Relaxed structures: Ag2TeS

In Ag2TeS, one Ag atom in 16 (site 3 of 4) was replaced by Zn, Cd or Pt. All runs used one cell of 32 atoms, in which the atoms and the lattice relaxed.

Ag2TeS (P1), relaxed in PBEsol:
32
Lattice="6.0775 4.7533 -5.4273 -4.9981 -5.8491 -5.6468 -6.2269 4.8943 -5.3365" pbc="T T T"
Ag -4.854 1.547 -13.311
Ag -2.393 6.883 -13.179
S -4.371 3.816 -12.718
Te -1.007 2.232 -11.615
Te -7.159 2.303 -11.569
Ag -4.984 -0.928 -11.028
Ag -2.522 4.408 -10.895
Ag -3.431 1.535 -10.486
Ag -0.969 6.871 -10.353
S 0.376 0.996 -9.902
S -5.777 1.067 -9.857
S -3.315 6.403 -9.724
Te -2.243 -0.449 -8.652
Te -8.395 -0.378 -8.606
Te 0.219 4.888 -8.519
Ag -4.78 -3.277 -7.929
Ag -2.318 2.059 -7.797
S -4.297 -1.008 -7.336
Ag 0.055 0.662 -7.276
Ag -6.097 0.733 -7.231
S -1.835 4.328 -7.203
Ag 2.517 5.999 -7.144
Ag -3.636 6.069 -7.098
Te 1.53 2.745 -6.1
Te -4.622 2.816 -6.055
Ag -4.909 -5.752 -5.646
Ag -2.448 -0.415 -5.513
Ag -3.356 -3.289 -5.104
Ag -0.894 2.048 -4.971
S -3.24 1.579 -4.342
Te 0.294 0.064 -3.137
S -1.76 -0.496 -1.821

Zn substituting for Ag (site 3 of 4) in Ag2TeS (P1), 1 in 16, relaxed in PBEsol:
32
Lattice="5.9217 5.1886 -5.6309 -5.0534 -5.7228 -5.5119 -6.1768 5.2326 -5.7195" pbc="T T T"
Ag -2.425 7.636 -13.638
Ag -5.032 2.265 -13.446
S -4.464 4.578 -13.103
Te -1.314 2.958 -11.872
Te -7.442 2.783 -11.719
Ag -5.267 -0.41 -11.137
Ag -2.848 5.098 -11.15
Ag -3.495 1.925 -10.652
Ag -1.039 7.421 -10.678
S 0.421 1.621 -10.083
S -5.851 1.724 -10.082
S -3.398 7.249 -10.143
Te -2.28 -0.009 -8.886
Te 0.104 5.479 -8.87
Te -8.334 -0.145 -8.797
Ag -2.381 2.513 -8.029
Ag -4.949 -2.971 -7.915
Ag 0.034 1.175 -7.593
Ag 2.419 6.561 -7.619
S -4.246 -0.731 -7.479
S -1.895 4.815 -7.545
Ag -3.794 6.449 -7.516
Ag -6.09 0.931 -7.448
Te -4.698 3.045 -6.294
Te 1.463 3.212 -6.213
Ag -2.324 0.119 -5.95
Ag -0.866 2.41 -5.122
Zn -3.286 -3.613 -4.746
S -3.221 2 -4.579
Te 0.214 0.267 -3.338
S -1.747 -0.427 -1.964
Ag -0.002 0.063 -0.117

Zn substituting for Ag (site 3 of 4) in Ag2TeS (P1), 1 in 16, relaxed in HSE06 (doubtful: it relaxed to a cell whose proportions differ from the given one's by over 8%):
32
Lattice="5.8768 5.2867 -6.3329 -4.9869 -5.8468 -6.1841 -6.1142 5.3473 -6.4014" pbc="T T T"
Ag -4.638 2.468 -15.48
S -4.263 4.772 -14.94
Te -1.321 2.944 -13.284
Te -7.463 2.745 -13.069
Ag -2.854 5.146 -12.758
Ag -0.297 10.536 -12.689
Ag -5.198 -0.489 -12.568
Ag -1.068 7.492 -11.877
Ag -3.409 1.946 -11.838
S -3.503 7.283 -11.683
S -5.863 1.686 -11.544
S 0.409 1.518 -11.399
Te -8.145 0.107 -9.889
Te 0.187 5.735 -9.945
Te -2.32 0.184 -9.843
Ag -8.019 2.662 -9.041
Ag -2.373 2.734 -9.022
Ag -4.838 -2.896 -8.879
Ag 0.102 1.277 -8.727
S -1.688 5.012 -8.533
Ag -3.713 6.55 -8.414
S -4.045 -0.676 -8.327
Ag 2.398 6.578 -8.297
Ag -6.151 0.712 -7.954
Te -4.722 2.982 -6.98
Te 1.372 3.144 -7.003
Ag -2.676 -0.189 -6.189
Ag -0.896 2.295 -5.8
S -3.27 2.037 -5.26
Zn -3.27 -3.621 -5.225
Te 0.263 0.472 -3.65
S -1.517 -0.36 -2.159

Pt substituting for Ag (site 3 of 4) in Ag2TeS (P1), 1 in 16, relaxed in PBEsol:
32
Lattice="6.0522 4.765 -5.4673 -4.9055 -5.8739 -5.6232 -6.1447 4.9295 -5.3" pbc="T T T"
Ag -5.013 3.794 -16.287
Ag -4.799 1.567 -13.197
S -4.242 3.882 -12.769
Te -0.94 2.315 -11.636
Te -7.093 2.36 -11.337
Ag -2.492 4.405 -10.901
Ag -4.984 -1.044 -10.841
Ag -3.203 1.396 -10.451
Ag -0.832 6.833 -10.33
S 0.606 1.055 -9.98
S -5.531 1.076 -9.798
S -3.172 6.433 -9.753
Te -8.36 -0.278 -8.743
Te -2.076 -0.475 -8.504
Te 0.339 4.909 -8.485
Ag -4.555 -3.273 -7.819
Ag -2.211 2.059 -7.75
Ag 0.252 0.829 -7.426
S -4.216 -0.947 -7.327
Ag -6.131 0.816 -7.285
Ag 2.612 6.185 -7.318
S -1.726 4.331 -7.187
Ag -3.362 6.176 -7.216
Te -4.554 2.822 -6.073
Te 1.623 2.849 -6.109
Pt -3.246 -3.504 -5.218
Ag -0.754 1.962 -4.988
Ag -3.325 -0.8 -4.924
S -3.105 1.59 -4.422
Te 0.359 0.108 -3.142
Ag -2.314 -2.598 -2.689
S -1.706 -0.434 -1.841

Pt substituting for Ag (site 3 of 4) in Ag2TeS (P1), 1 in 16, relaxed in HSE06:
32
Lattice="6.0569 5.1244 -6.0684 -4.9277 -5.9691 -5.9586 -6.0779 5.1968 -5.8946" pbc="T T T"
Ag -4.92 4.357 -17.869
Ag -4.571 2.099 -14.655
S -4.09 4.391 -14.09
Te -0.954 2.538 -12.562
Te -7.113 2.479 -12.262
Ag -2.538 4.75 -11.972
Ag -0.794 7.26 -11.443
Ag -3.176 1.681 -11.312
S 0.532 1.408 -10.911
S -3.174 6.916 -10.917
S -5.528 1.305 -10.809
Te -8.338 0.041 -9.477
Te 0.393 5.496 -9.427
Te -2.188 -0.144 -9.264
Ag -2.208 2.46 -8.543
Ag -4.44 -3.14 -8.226
Ag -6.066 1.055 -8.065
S -1.498 4.733 -8.06
Ag 0.099 0.895 -7.987
S -4.148 -0.738 -7.948
Ag 2.616 6.427 -7.929
Ag -3.439 6.269 -7.68
Te -4.528 2.942 -6.586
Te 1.528 2.892 -6.648
Ag -0.03 5.085 -5.902
Ag -3.127 -0.672 -5.559
Pt -3.289 -3.497 -5.402
Ag -0.783 2.057 -5.384
S -3.181 1.782 -4.919
Te 0.396 0.369 -3.409
Ag -2.35 -2.503 -2.85
S -1.521 -0.359 -2.051
